Relaxed structures: ScGaAl2N4

In ScGaAl2N4, every Ga atom was replaced by B or In. Each began in the structure of ScGaAl2N4, and the atoms and the lattice relaxed within its symmetry.

ScGaAl2N4 (P3m1), relaxed in LDA (VASP):
{"group": "P3m1", "cell": {"a": 3.194, "c": 20.565}, "sites": [["Al", "1a", 0, 0, 0.6286], ["Al", "1a", 0, 0, 0.8715], ["Al", "1c", "2/3", "1/3", 0.5107], ["Al", "1c", "2/3", "1/3", 0.9897], ["Ga", "1c", "2/3", "1/3", 0.25], ["Ga", "1c", "2/3", "1/3", 0.7504], ["N", "1a", 0, 0, 0.2204], ["N", "1a", 0, 0, 0.4837], ["N", "1a", 0, 0, 0.7208], ["N", "1a", 0, 0, 0.9635], ["N", "1c", "2/3", "1/3", 0.0807], ["N", "1c", "2/3", "1/3", 0.3439], ["N", "1c", "2/3", "1/3", 0.6025], ["N", "1c", "2/3", "1/3", 0.8456], ["Sc", "1a", 0, 0, 0.1174], ["Sc", "1a", 0, 0, 0.3805]]}

ScBAl2N4 (P3m1), unstable to distortion according to a learned potential, relaxed in LDA (VASP):
{"group": "P3m1", "cell": {"a": 3.058, "c": 19.857}, "sites": [["Al", "1a", 0, 0, 0.6365], ["Al", "1a", 0, 0, 0.862], ["Al", "1c", "2/3", "1/3", 0.5108], ["Al", "1c", "2/3", "1/3", 0.9881], ["B", "1c", "2/3", "1/3", 0.2564], ["B", "1c", "2/3", "1/3", 0.7573], ["N", "1a", 0, 0, 0.2326], ["N", "1a", 0, 0, 0.4788], ["N", "1a", 0, 0, 0.732], ["N", "1a", 0, 0, 0.9566], ["N", "1c", "2/3", "1/3", 0.0817], ["N", "1c", "2/3", "1/3", 0.3302], ["N", "1c", "2/3", "1/3", 0.6053], ["N", "1c", "2/3", "1/3", 0.8328], ["Sc", "1a", 0, 0, 0.1263], ["Sc", "1a", 0, 0, 0.3728]]}

ScInAl2N4 (P3m1), relaxed in LDA (VASP):
{"group": "P3m1", "cell": {"a": 3.285, "c": 21.137}, "sites": [["Al", "1a", 0, 0, 0.623], ["Al", "1a", 0, 0, 0.8783], ["Al", "1c", "2/3", "1/3", 0.51], ["Al", "1c", "2/3", "1/3", 0.9915], ["In", "1c", "2/3", "1/3", 0.2505], ["In", "1c", "2/3", "1/3", 0.7507], ["N", "1a", 0, 0, 0.2105], ["N", "1a", 0, 0, 0.485], ["N", "1a", 0, 0, 0.7116], ["N", "1a", 0, 0, 0.9673], ["N", "1c", "2/3", "1/3", 0.0794], ["N", "1c", "2/3", "1/3", 0.3523], ["N", "1c", "2/3", "1/3", 0.5988], ["N", "1c", "2/3", "1/3", 0.854], ["Sc", "1a", 0, 0, 0.1118], ["Sc", "1a", 0, 0, 0.3853]]}

ScInAl2N4 (P3m1), held on the lattice of ScGaAl2N4, relaxed in LDA (VASP):
{"group": "P3m1", "cell": {"a": 3.194, "c": 20.565}, "sites": [["Al", "1a", 0, 0, 0.6222], ["Al", "1a", 0, 0, 0.878], ["Al", "1c", "2/3", "1/3", 0.5099], ["Al", "1c", "2/3", "1/3", 0.9906], ["In", "1c", "2/3", "1/3", 0.2511], ["In", "1c", "2/3", "1/3", 0.7514], ["N", "1a", 0, 0, 0.2101], ["N", "1a", 0, 0, 0.4858], ["N", "1a", 0, 0, 0.7111], ["N", "1a", 0, 0, 0.9673], ["N", "1c", "2/3", "1/3", 0.0788], ["N", "1c", "2/3", "1/3", 0.3525], ["N", "1c", "2/3", "1/3", 0.599], ["N", "1c", "2/3", "1/3", 0.8544], ["Sc", "1a", 0, 0, 0.1116], ["Sc", "1a", 0, 0, 0.3862]]}
